Relaxed structures from a DFT study of interstitial Ti in LaAlO3 (R-3c)

They can include metastable forms and reference structures, such as a clean host or a free molecule. Learned potentials proposed many of the starting structures, and made any amorphous part.

A periodic cell (Al16La16O48Ti, charge +1, atomic moments summing to 2.8 μB), relaxed in r2SCAN:
81
Lattice="-5.3688 3.0997 8.7405 -5.3688 -3.0997 -8.7405 0 -6.1993 8.7405" pbc="T T T"
La -5.374 -3.108 -5.472
O -5.346 -4.607 -3.351
O -4.116 -2.202 -3.334
O -6.822 -2.385 -3.207
Al -5.414 -3.123 -2.253
La -2.309 -1.318 -1.413
O -3.93 -3.915 -1.252
La -5.366 -6.182 -1.1
La -8.055 -1.56 -1.102
O -5.508 -1.542 -1.12
O -6.633 -4.004 -1.047
Ti -4.038 -2.33 -0.012
O -5.346 -7.698 1.011
O -8.127 -3.07 1.048
O -1.435 -0.649 1.028
O -4.149 -5.315 1.056
O -2.563 -3.113 1.092
O -6.827 -0.671 1.058
O -6.876 -5.495 1.218
O -9.513 -0.802 1.187
O -4.139 -0.742 1.228
La -5.765 -3.341 1.399
Al -5.378 -6.257 2.194
Al -8.118 -1.518 2.194
Al -2.656 -1.535 2.228
O -3.933 -6.931 3.166
La -2.699 -4.643 3.248
O -1.249 -2.272 3.184
O -6.61 -7.13 3.312
La -8.143 -4.684 3.336
O -3.955 -2.456 3.309
O -9.334 -2.44 3.312
O -6.699 -2.258 3.282
O -2.726 -0.051 3.329
O -8.126 -0.03 3.309
La -5.381 -0.008 3.277
O -5.456 -4.722 3.374
Al -5.375 -3.106 4.423
Al -0.024 -3.084 4.362
Al -2.677 1.527 4.354
O -2.612 -6.137 5.346
O -8.022 -6.161 5.391
O -6.818 -3.752 5.449
O -1.457 -3.732 5.404
La -8.059 -1.55 5.441
La -2.69 -1.553 5.449
O -5.308 -1.527 5.407
O -6.74 0.701 5.439
O -4.105 0.883 5.405
La -5.367 -6.212 5.469
O -9.504 -3.922 5.542
O -4.134 -3.923 5.552
Al -2.69 -4.601 6.523
Al -5.32 -0.039 6.524
Al -8.051 -4.646 6.563
O -6.617 -5.366 7.548
O -1.193 -5.363 7.501
O -3.923 -0.756 7.53
La -5.375 -3.103 7.637
O -9.274 -5.545 7.686
O -3.92 -5.538 7.663
O -8.096 -3.154 7.705
O -2.721 -3.157 7.705
O -6.61 -0.889 7.658
O -5.314 1.511 7.671
Al -10.693 -6.171 8.749
Al -5.414 -6.139 8.726
Al -8.023 -1.617 8.732
Al -2.743 -1.586 8.71
La -8.067 -4.653 9.823
La -2.703 -4.672 9.816
O -5.345 -4.604 9.756
O -4.165 -2.214 9.77
La -5.387 0.002 9.818
O -6.822 -2.392 9.912
Al -5.387 -3.11 10.896
O -3.933 -3.835 11.913
O -6.618 -4.004 12.012
O -5.411 -1.595 12.065
Al -8.063 -4.651 13.037
La -5.293 -3.074 14.12

A periodic cell (Al16La16O48Ti, charge +3, atomic moments summing to 1 μB), relaxed in r2SCAN:
81
Lattice="-5.3688 3.0997 8.7405 -5.3688 -3.0997 -8.7405 0 -6.1993 8.7405" pbc="T T T"
La -5.387 -3.119 -5.479
O -4.191 -2.146 -3.434
O -5.377 -4.6 -3.326
O -6.857 -2.364 -3.158
Al -5.404 -3.084 -2.296
O -3.751 -3.764 -1.398
La -2.386 -1.308 -1.347
La -5.363 -6.158 -1.124
La -8.091 -1.562 -1.112
O -5.264 -1.653 -1.046
O -6.53 -3.954 -0.946
Al -5.337 -9.233 -0.001
Al -5.361 -0.045 -0.004
Ti -4.108 -2.762 0.132
O -5.254 -7.559 0.946
O -4.149 -4.796 0.903
O -2.391 -2.951 0.875
O -8.224 -3.081 1.08
O -4.086 -0.988 1.063
O -6.804 -0.781 1.076
O -1.419 -0.513 1.088
O -9.509 -0.747 1.167
O -6.914 -5.506 1.253
La -6.034 -3.327 1.579
Al -5.449 -6.257 2.239
Al -8.185 -1.47 2.214
Al -2.65 -1.502 2.195
O -3.895 -6.809 3.073
O -3.996 -2.516 3.203
O -1.297 -2.275 3.178
O -6.614 -7.19 3.31
La -2.69 -4.627 3.258
O -9.393 -2.369 3.309
O -2.821 -0.057 3.327
O -8.133 0.024 3.279
La -5.381 0.013 3.301
La -8.237 -4.711 3.407
O -5.525 -4.741 3.407
O -6.778 -2.233 3.385
Al -2.71 -7.719 4.293
Al -0.036 -3.071 4.361
Al -2.704 1.526 4.369
Al -5.359 -3.11 4.457
O -8.002 -6.149 5.379
O -2.625 -6.148 5.37
O -1.428 -3.754 5.396
La -8.028 -1.571 5.402
La -2.698 -1.56 5.436
O -5.244 -1.507 5.366
O -4.143 0.929 5.423
La -5.381 -6.192 5.467
O -9.471 -3.902 5.518
O -4.088 -3.914 5.524
O -6.764 -3.761 5.536
O -6.799 0.694 5.496
Al -2.661 -4.603 6.515
Al -5.327 -0.045 6.534
Al -8.05 -4.669 6.58
O -1.21 -5.364 7.513
O -3.865 -0.73 7.508
O -9.296 -5.583 7.638
O -6.619 -5.481 7.581
La -5.32 -3.18 7.631
O -6.511 -1.026 7.635
O -3.915 -5.512 7.67
O -2.677 -3.13 7.671
O -5.397 1.489 7.71
O -8.146 -3.205 7.756
Al -7.874 -1.674 8.668
Al -2.75 -1.598 8.696
O -4.186 -2.275 9.725
La -8.036 -4.722 9.823
O -5.321 -4.714 9.815
La -2.708 -4.628 9.824
La -5.345 -0.011 9.818
O -6.849 -2.428 9.945
Al -5.394 -3.133 10.907
O -3.934 -3.815 11.927
O -5.404 -1.574 12.037
O -6.599 -4.002 12.053
La -5.329 -3.07 14.149

A periodic cell (Al16La16O48Ti, charge +4), relaxed in r2SCAN:
81
Lattice="-5.3688 3.0997 8.7405 -5.3688 -3.0997 -8.7405 0 -6.1993 8.7405" pbc="T T T"
La -5.401 -3.095 -5.487
Al -8.034 -1.574 -4.262
O -5.461 -4.621 -3.39
O -4.096 -2.308 -3.397
O -6.746 -2.303 -3.183
Al -5.362 -3.115 -2.234
O -3.953 -3.933 -1.286
La -5.235 -6.107 -1.214
La -2.709 -1.722 -1.224
O -6.632 -3.959 -1.06
La -7.963 -1.61 -1.106
O -5.243 -1.588 -1.065
Al -2.714 -4.639 -0.065
Al -10.498 -0.149 -0.112
Al -8.03 -4.675 0.013
Al -5.342 -0.022 0.013
O -1.585 -0.524 0.746
O -5.732 -7.681 0.755
O -6.847 -0.716 0.948
O -4.149 -5.393 0.963
O -8.204 -3.029 0.955
O -2.813 -3.024 0.967
La -5.403 -3.09 1.052
O -6.847 -5.277 1.305
O -9.534 -0.692 1.278
O -4.222 -0.725 1.313
Al -5.449 -6.181 2.114
Al -8.082 -1.541 2.132
Al -2.749 -1.505 2.116
O -4.082 -7.133 3.002
O -1.249 -2.238 2.998
La -2.77 -4.611 3.078
O -6.644 -2.38 3.076
O -6.733 -7.001 3.312
La -8.069 -4.525 3.297
O -9.308 -2.366 3.313
O -7.954 -0.061 3.304
La -5.486 -0.068 3.306
O -2.647 0.014 3.312
O -5.25 -4.711 3.351
O -3.928 -2.389 3.363
Al -2.74 -7.769 4.271
Al -5.414 -3.085 4.319
Al -0.017 -3.057 4.271
O -1.516 -3.735 5.238
O -2.932 -6.144 5.251
O -6.828 -3.824 5.33
O -5.513 -1.497 5.341
O -8.077 -6.193 5.439
La -5.472 -6.239 5.364
La -8.06 -1.56 5.389
La -2.701 -1.458 5.375
O -4.046 0.748 5.43
O -9.511 -3.892 5.527
O -6.751 0.885 5.523
O -4.211 -3.77 5.658
Ti -2.749 -4.625 6.281
Al -8.015 -4.666 6.531
Al -5.343 -0.038 6.531
O -1.007 -5.642 7.156
O -6.439 -5.397 7.464
O -3.93 -1.053 7.464
O -7.986 -3.138 7.646
La -5.476 -3.046 7.667
O -6.657 -0.8 7.654
O -5.137 1.376 7.745
O -9.15 -5.522 7.753
O -3.573 -5.552 7.923
O -2.341 -3.439 7.91
Al -1.814 -5.161 8.529
La -8.034 -4.659 9.808
O -5.47 -4.577 9.803
O -4.14 -2.303 9.801
La -5.359 -0.022 9.8
O -6.834 -2.247 9.858
La -3.098 -4.425 10.362
Al -5.551 -3.005 10.914
O -6.773 -3.843 12.007
O -5.391 -1.525 12.001
O -4.133 -3.846 12.092
La -5.277 -3.156 14.041

A periodic cell (Al16La16O48Ti, charge +3, atomic moments summing to 1 μB), relaxed in r2SCAN:
81
Lattice="-5.3688 3.0997 8.7405 -5.3688 -3.0997 -8.7405 0 -6.1993 8.7405" pbc="T T T"
La -5.342 -3.117 -5.546
O -5.46 -4.571 -3.415
O -4.162 -2.24 -3.447
O -6.847 -2.292 -2.676
Al -5.185 -3.18 -2.297
La -8.699 -1.121 -1.491
O -3.806 -3.925 -1.344
La -5.336 -6.246 -1.114
La -2.652 -1.551 -1.118
O -6.42 -4.118 -0.902
O -5.111 -1.7 -0.926
Ti -6.83 -2.365 -0.478
O -6.795 -0.869 0.848
O -4.118 -5.406 0.973
O -7.931 -3.102 0.999
O -2.709 -3.055 1.011
O -5.453 -7.741 1.114
O -9.494 -0.799 1.065
O -1.469 -0.687 1.05
O -6.884 -5.525 1.289
O -4.118 -0.701 1.31
La -5.074 -3.235 1.374
Al -8.038 -1.547 2.126
Al -5.39 -6.244 2.213
Al -2.651 -1.514 2.225
O -3.904 -6.948 3.129
O -1.227 -2.352 3.109
O -9.287 -2.377 3.244
O -6.58 -2.28 3.174
O -7.991 0.001 3.176
O -5.306 -4.689 3.317
La -2.643 -4.667 3.299
La -8.057 -4.63 3.259
La -5.384 0.022 3.278
O -3.884 -2.409 3.371
O -6.567 -7.085 3.491
O -2.558 -0.048 3.459
Al -10.73 -3.061 4.323
Al -5.339 -3.097 4.407
O -8.213 -6.08 5.313
O -4.217 0.915 5.309
O -2.714 -6.183 5.425
O -6.781 -3.809 5.357
O -1.425 -3.822 5.381
La -7.998 -1.57 5.368
O -5.343 -1.531 5.443
La -5.364 -6.182 5.464
O -9.455 -3.754 5.526
La -2.677 -1.537 5.495
O -6.863 0.692 5.519
O -4.121 -3.903 5.572
Al -8.038 -4.537 6.489
Al -5.417 -0.027 6.511
Al -2.722 -4.635 6.562
O -6.671 -5.514 7.462
O -3.799 -0.601 7.53
O -1.327 -5.37 7.572
La -5.384 -3.125 7.625
O -5.537 1.585 7.624
O -3.975 -5.495 7.717
O -9.453 -5.247 7.692
O -7.913 -3.135 7.678
O -2.695 -3.105 7.667
O -6.524 -0.857 7.739
Al -8.006 -1.563 8.685
Al -5.346 -6.169 8.754
Al -0.132 -6.13 8.782
Al -2.718 -1.654 8.779
O -4.186 -2.224 9.713
La -2.711 -4.661 9.799
La -8.071 -4.594 9.814
O -5.519 -4.625 9.761
La -5.396 -0.004 9.807
O -6.835 -2.307 9.97
Al -5.385 -3.093 10.883
O -3.92 -3.889 11.789
O -6.606 -3.908 12.1
O -5.303 -1.584 12.055
Al -2.751 -4.603 13.023
Al -8.07 -4.659 13.063
La -5.548 -2.97 14.086

A periodic cell (Al16La16O48Ti, charge +3, atomic moments summing to 1 μB), relaxed in r2SCAN:
81
Lattice="-5.3688 3.0997 8.7405 -5.3688 -3.0997 -8.7405 0 -6.1993 8.7405" pbc="T T T"
La -5.092 -2.901 -5.739
Al -8.017 -1.575 -4.375
O -4.942 -4.491 -3.468
O -6.518 -2.333 -3.399
O -3.917 -2.08 -3.088
Al -5.225 -2.999 -2.11
O -6.757 -4.048 -1.506
La -5.35 -6.164 -1.134
La -8.031 -1.548 -1.079
O -4.052 -3.871 -1.027
La -2.63 -1.535 -1.029
O -5.495 -1.626 -0.947
Al -2.68 -4.615 0.029
Al -5.347 -0.019 0.029
Al -8.044 -4.661 0.055
O -7.841 -3.028 0.901
O -5.177 -7.66 0.979
O -6.619 -5.382 0.986
La -5.305 -3.091 1.142
O -2.552 -3.008 1.076
O -9.37 -0.799 1.093
O -1.372 -0.548 1.113
O -3.954 -5.294 1.206
O -4.036 -0.748 1.219
O -6.705 -0.609 1.183
Al -5.33 -6.157 2.138
Al -7.988 -1.593 2.158
Al -2.651 -1.528 2.191
O -6.714 -7.082 3.11
O -9.255 -2.59 3.147
O -6.635 -2.357 3.193
O -1.097 -2.194 3.176
O -3.986 -6.953 3.292
La -7.988 -4.718 3.283
O -5.455 -4.733 3.335
La -2.656 -4.644 3.275
O -3.944 -2.477 3.323
La -5.404 0.004 3.276
O -8.089 -0.08 3.396
O -2.618 -0.179 3.521
Al -10.571 -3.209 4.294
Al -5.442 -3.181 4.321
Ti -1.322 -1.096 4.755
O -2.479 -6.012 5.326
O -7.916 -6.219 5.388
O -1.389 -3.317 5.429
O -5.516 -1.493 5.395
La -5.344 -6.205 5.464
O -9.433 -3.94 5.501
O -6.776 -3.803 5.477
La -7.953 -1.551 5.467
O -6.657 0.871 5.475
O -4.16 -3.984 5.552
O -3.971 0.802 5.609
La -3.369 -1.821 5.879
Al -8.05 -4.684 6.54
Al -2.706 -4.699 6.606
Al -5.454 0.088 6.617
O -9.319 -5.577 7.578
O -3.956 -5.642 7.612
O -6.656 -5.411 7.627
O -1.24 -5.304 7.552
O -6.769 -0.809 7.595
O -8.111 -3.149 7.725
O -5.47 1.54 7.741
La -5.548 -3.183 7.764
O -2.878 -3.196 7.784
O -4.152 -0.792 7.783
Al -10.706 -6.157 8.688
O -5.25 -4.569 9.729
La -7.992 -4.629 9.81
La -2.679 -4.631 9.828
O -6.654 -2.298 9.823
La -5.325 0.005 9.829
O -3.951 -2.209 10.014
Al -5.339 -3.113 10.955
O -6.695 -4.011 11.903
O -4.018 -3.996 12.031
O -5.486 -1.664 12.146
Al -7.989 -4.598 13.142
La -5.303 -3.154 14.218

A periodic cell (Al16La16O48Ti, charge +2), relaxed in r2SCAN:
81
Lattice="-5.3688 3.0997 8.7405 -5.3688 -3.0997 -8.7405 0 -6.1993 8.7405" pbc="T T T"
La -5.424 -3.083 -5.468
O -5.254 -4.603 -3.364
O -6.757 -2.377 -3.327
O -4.098 -2.172 -3.218
Al -5.407 -3.078 -2.275
O -6.765 -4.038 -1.252
La -5.38 -6.317 -1.187
O -3.977 -3.85 -1.183
O -5.557 -1.59 -1.058
La -8.08 -1.543 -1.091
La -2.718 -1.544 -1.11
Al -0.038 -0.008 0.013
La -5.405 -3.708 0.653
O -6.771 -5.61 0.987
O -9.43 -0.87 1.018
O -4.059 -0.813 1.04
O -5.256 -7.79 1.121
O -3.983 -5.483 1.124
O -7.88 -3.093 1.073
O -2.621 -3.1 1.067
O -1.394 -0.686 1.136
O -6.761 -0.607 1.179
Ti -5.429 -1.596 2.13
Al -5.408 -6.267 2.213
Al -8.181 -1.53 2.187
Al -2.653 -1.53 2.183
O -6.75 -7.043 3.222
O -5.556 -4.626 3.219
O -9.423 -2.434 3.195
O -4.065 -2.383 3.225
La -2.717 -4.656 3.269
La -8.082 -4.631 3.266
O -1.386 -2.245 3.31
O -8.273 0.024 3.294
O -2.851 0.029 3.295
O -4.091 -6.865 3.361
O -6.759 -2.18 3.374
La -5.392 0.533 3.637
Al -0.041 -3.073 4.341
Al -8.035 -7.702 4.388
Al -2.793 -7.703 4.388
Al -5.405 -3.126 4.431
O -4.065 -3.959 5.378
O -9.447 -3.931 5.421
La -2.727 -1.535 5.449
O -7.931 -6.163 5.455
La -5.409 -6.186 5.455
O -2.57 -6.158 5.458
O -6.752 -3.78 5.496
O -1.38 -3.752 5.532
La -8.096 -1.532 5.469
O -5.248 -1.524 5.482
O -6.817 0.742 5.496
O -4.053 0.929 5.575
Al -8.066 -4.643 6.545
Al -2.745 -4.635 6.548
Al -5.4 0.01 6.625
O -9.435 -5.49 7.588
O -4.057 -5.532 7.569
O -8.173 -3.116 7.634
La -5.414 -3.084 7.637
O -2.937 -3.109 7.643
O -6.708 -0.858 7.608
O -6.741 -5.351 7.688
O -1.369 -5.313 7.697
O -4.047 -0.653 7.716
O -5.562 1.565 7.668
Al -5.402 -6.132 8.671
Al -8.007 -1.575 8.709
Al -2.785 -1.568 8.713
La -8.097 -4.622 9.824
O -5.248 -4.596 9.813
La -2.725 -4.643 9.83
O -6.716 -2.371 9.762
La -5.417 0.011 9.825
O -4.057 -2.184 9.907
Al -5.4 -3.015 10.891
O -6.813 -3.853 11.95
O -5.565 -1.525 12.028
O -4.049 -3.709 12.09
La -5.416 -2.984 14.266
